Relaxed structures: In2SeS

In In2SeS, every In atom was replaced by Al or Ga. Each began in the structure of In2SeS, and the atoms and the lattice relaxed within its symmetry.

Ga2SeS (P63mc), relaxed in PBE+D3(BJ) (GPAW):
{"group": "P6_3mc", "cell": {"a": 3.694, "c": 15.729}, "sites": [["Ga", "2b", "1/3", "2/3", 0.1745], ["Ga", "2b", "1/3", "2/3", 0.3305], ["S", "2b", "1/3", "2/3", 0.898], ["Se", "2b", "1/3", "2/3", 0.5969]]}
